Relaxed structures: Co4PtNi

In Co4PtNi, every Ni atom was replaced by Fe or Cu. Each began in the structure of Co4PtNi, and the atoms and the lattice relaxed within its symmetry.

Co4PtNi (Pmm2), spin-polarized, relaxed in BEEF-vdW (VASP):
{"group": "Pmm2", "cell": {"a": 2.605, "b": 3.547, "c": 7.773}, "sites": [["Co", "1a", 0, 0, 0.6757], ["Co", "1a", 0, 0, 0.9885], ["Co", "1d", 0.5, 0.5, 0.5198], ["Co", "1d", 0.5, 0.5, 0.8323], ["Ni", "1d", 0.5, 0.5, 0.1489], ["Pt", "1a", 0, 0, 0.3347]]}

Co4PtNi (Pmm2), spin-polarized, relaxed in r2SCAN (our DFT code):
{"group": "Pmm2", "cell": {"a": 2.579, "b": 3.495, "c": 7.727}, "sites": [["Co", "1a", 0, 0, 0.6756], ["Co", "1a", 0, 0, 0.9896], ["Co", "1d", 0.5, 0.5, 0.5198], ["Co", "1d", 0.5, 0.5, 0.8325], ["Ni", "1d", 0.5, 0.5, 0.1485], ["Pt", "1a", 0, 0, 0.3341]]}

Co4PtNi (Pmm2), spin-polarized, relaxed in HSE06 (our DFT code):
{"group": "Pmm2", "cell": {"a": 2.697, "b": 3.524, "c": 7.901}, "sites": [["Co", "1a", 0, 0, 0.6693], ["Co", "1a", 0, 0, 0.9907], ["Co", "1d", 0.5, 0.5, 0.5127], ["Co", "1d", 0.5, 0.5, 0.8374], ["Ni", "1d", 0.5, 0.5, 0.1599], ["Pt", "1a", 0, 0, 0.3299]]}

Co4PtFe (Pmm2), spin-polarized, relaxed in BEEF-vdW (VASP):
{"group": "Pmm2", "cell": {"a": 2.624, "b": 3.538, "c": 7.849}, "sites": [["Co", "1a", 0, 0, 0.6743], ["Co", "1a", 0, 0, 0.9869], ["Co", "1d", 0.5, 0.5, 0.5241], ["Co", "1d", 0.5, 0.5, 0.8314], ["Fe", "1d", 0.5, 0.5, 0.1484], ["Pt", "1a", 0, 0, 0.335]]}

Co4PtCu (Pmm2), spin-polarized, relaxed in BEEF-vdW (VASP):
{"group": "Pmm2", "cell": {"a": 2.631, "b": 3.532, "c": 7.856}, "sites": [["Co", "1a", 0, 0, 0.6755], ["Co", "1a", 0, 0, 0.9828], ["Co", "1d", 0.5, 0.5, 0.5227], ["Co", "1d", 0.5, 0.5, 0.8306], ["Cu", "1d", 0.5, 0.5, 0.1511], ["Pt", "1a", 0, 0, 0.3372]]}

Co4PtCu (Pmm2), spin-polarized, relaxed in r2SCAN (our DFT code):
{"group": "Pmm2", "cell": {"a": 2.621, "b": 3.468, "c": 7.785}, "sites": [["Co", "1a", 0, 0, 0.6752], ["Co", "1a", 0, 0, 0.9848], ["Co", "1d", 0.5, 0.5, 0.5216], ["Co", "1d", 0.5, 0.5, 0.8312], ["Cu", "1d", 0.5, 0.5, 0.1517], ["Pt", "1a", 0, 0, 0.3355]]}

Co4PtCu (Pmm2), spin-polarized, relaxed in HSE06 (our DFT code) (doubtful):
{"group": "Pmm2", "cell": {"a": 2.738, "b": 3.453, "c": 8.053}, "sites": [["Co", "1a", 0, 0, 0.6696], ["Co", "1a", 0, 0, 0.9896], ["Co", "1d", 0.5, 0.5, 0.5141], ["Co", "1d", 0.5, 0.5, 0.8348], ["Cu", "1d", 0.5, 0.5, 0.1589], ["Pt", "1a", 0, 0, 0.3331]]}
